Relaxed structures: ZrTi6N7

Biaxial strain was applied to ZrTi6N7 in the (001) plane. Positive strain is tensile. Indices refer to the conventional cell of the ordered crystal (C2/m). On the cubic axes of the simpler crystal in which Ti and Zr aren't told apart, (001) is of the type {311}. The atoms and the rest of the lattice relaxed, so that the only stress is the imposed one.

ZrTi6N7 (C2/m), -1.5% biaxial strain in the (001) plane, relaxed in PBEsol (VASP):
{"group": "C2/m", "cell": {"a": 9.839, "b": 2.971, "c": 9.125, "beta": 95.27}, "sites": [["N", "2c", 0, 0, 0.5], ["N", "4i", 0.0704, 0.5, 0.7769], ["N", "4i", 0.1523, 0, 0.078], ["N", "4i", 0.2155, 0.5, 0.3595], ["Ti", "4i", 0.0729, 0, 0.292], ["Ti", "4i", 0.1428, 0.5, 0.57], ["Ti", "4i", 0.214, 0, 0.8495], ["Zr", "2b", 0, 0.5, 0]]}

ZrTi6N7 (C2/m), -0.75% biaxial strain in the (001) plane, relaxed in PBEsol (VASP):
{"group": "C2/m", "cell": {"a": 9.914, "b": 2.994, "c": 9.087, "beta": 95.54}, "sites": [["N", "2c", 0, 0, 0.5], ["N", "4i", 0.0707, 0.5, 0.777], ["N", "4i", 0.152, 0, 0.0776], ["N", "4i", 0.2154, 0.5, 0.3593], ["Ti", "4i", 0.0728, 0, 0.2922], ["Ti", "4i", 0.1428, 0.5, 0.5701], ["Ti", "4i", 0.2142, 0, 0.8501], ["Zr", "2b", 0, 0.5, 0]]}

ZrTi6N7 (C2/m), +0.75% biaxial strain in the (001) plane, relaxed in PBEsol (VASP):
{"group": "C2/m", "cell": {"a": 10.064, "b": 3.039, "c": 9.017, "beta": 96.0}, "sites": [["N", "2c", 0, 0, 0.5], ["N", "4i", 0.0712, 0.5, 0.7772], ["N", "4i", 0.1513, 0, 0.0769], ["N", "4i", 0.2153, 0.5, 0.359], ["Ti", "4i", 0.0728, 0, 0.2927], ["Ti", "4i", 0.1432, 0.5, 0.5702], ["Ti", "4i", 0.2147, 0, 0.8511], ["Zr", "2b", 0, 0.5, 0]]}

ZrTi6N7 (C2/m), +1.5% biaxial strain in the (001) plane, relaxed in PBEsol (VASP):
{"group": "C2/m", "cell": {"a": 10.139, "b": 3.062, "c": 8.984, "beta": 96.19}, "sites": [["N", "2c", 0, 0, 0.5], ["N", "4i", 0.0714, 0.5, 0.7773], ["N", "4i", 0.1509, 0, 0.0765], ["N", "4i", 0.2152, 0.5, 0.3589], ["Ti", "4i", 0.0729, 0, 0.2929], ["Ti", "4i", 0.1434, 0.5, 0.5704], ["Ti", "4i", 0.2151, 0, 0.8515], ["Zr", "2b", 0, 0.5, 0]]}

ZrTi6N7 (C2/m), +1.5% biaxial strain in the (001) plane, other dimensions held, relaxed in PBEsol (VASP):
{"group": "C2/m", "cell": {"a": 10.139, "b": 3.062, "c": 9.052, "beta": 95.87}, "sites": [["N", "2c", 0, 0, 0.5], ["N", "4i", 0.0715, 0.5, 0.7773], ["N", "4i", 0.1508, 0, 0.0768], ["N", "4i", 0.2151, 0.5, 0.359], ["Ti", "4i", 0.0727, 0, 0.293], ["Ti", "4i", 0.1434, 0.5, 0.5704], ["Ti", "4i", 0.2154, 0, 0.8511], ["Zr", "2b", 0, 0.5, 0]]}
